Relaxed structures: GeSi5N8

One point defect at a time was put into GeSi5N8: Si vacancy (6-fold site); Si vacancy (4-fold site). The perfect cell has 28 atoms. Its lattice was held, and the atoms relaxed.

GeSi5N8 (R-3m), relaxed in PBE (Quantum ESPRESSO):
{"group": "R-3m", "cell": {"a": 5.563, "c": 13.693}, "sites": [["Ge", "3b", 0, 0, 0.5], ["N", "6c", 0, 0, 0.2563], ["N", "18h", 0.0139, 0.5069, 0.256], ["Si", "6c", 0, 0, 0.1235], ["Si", "9e", 0, 0.5, 0]]}

A neutral Si vacancy (6-fold site) in GeSi5N8 (R-3m), 28-atom cell, spin-polarized, relaxed in PBE (VASP) (doubtful):
{"group": "C2/m", "cell": {"a": 9.632, "b": 5.561, "c": 9.674, "beta": 109.38}, "sites": [["Ge", "4i", 0.2383, 0, 0.7447], ["N", "4i", 0.1274, 0.5, 0.8842], ["N", "4i", 0.1306, 0, 0.8826], ["N", "4i", 0.1372, 0.5, 0.3824], ["N", "4i", 0.1493, 0, 0.3737], ["N", "8j", 0.1273, 0.2638, 0.1138], ["N", "8j", 0.1323, 0.2541, 0.6187], ["Si", "2b", 0, 0.5, 0], ["Si", "4e", 0.25, 0.25, 0], ["Si", "4f", 0.25, 0.25, 0.5], ["Si", "4i", 0.0591, 0.5, 0.6863], ["Si", "4i", 0.0669, 0, 0.1797]]}

A neutral Si vacancy (4-fold site) in GeSi5N8 (R-3m), 28-atom cell, relaxed in PBE (Quantum ESPRESSO):
27
Lattice="-5.5626 0 0 2.7813 -4.8173 0 2.7813 -1.6058 9.1287" pbc="T T T"
N 0 -3.212 0.816
N -2.781 -3.156 1.038
N -4.123 -0.831 1.038
N -1.439 -0.831 1.038
Si 2.781 -4.817 1.718
Ge -2.781 -1.606 2.199
N 2.781 -4.817 3.528
N 0 -5.063 3.58
N -1.603 -2.286 3.58
N 1.603 -2.286 3.58
Si 1.386 -5.623 4.608
Si 4.177 -5.623 4.608
Si 2.781 -3.206 4.608
N -1.44 -4.043 5.621
N 1.44 -4.043 5.621
N 0 -1.548 5.621
N -2.781 -1.606 5.723
Si 0 -3.212 6.258
Ge 2.781 -4.817 6.863
Si -2.781 -1.606 7.457
N 1.44 -5.592 8.033
N 4.122 -5.592 8.033
N 2.781 -3.269 8.033
N 0 -3.212 8.066
Si 2.781 -6.419 9.117
Si 1.394 -4.017 9.117
Si 4.168 -4.017 9.117
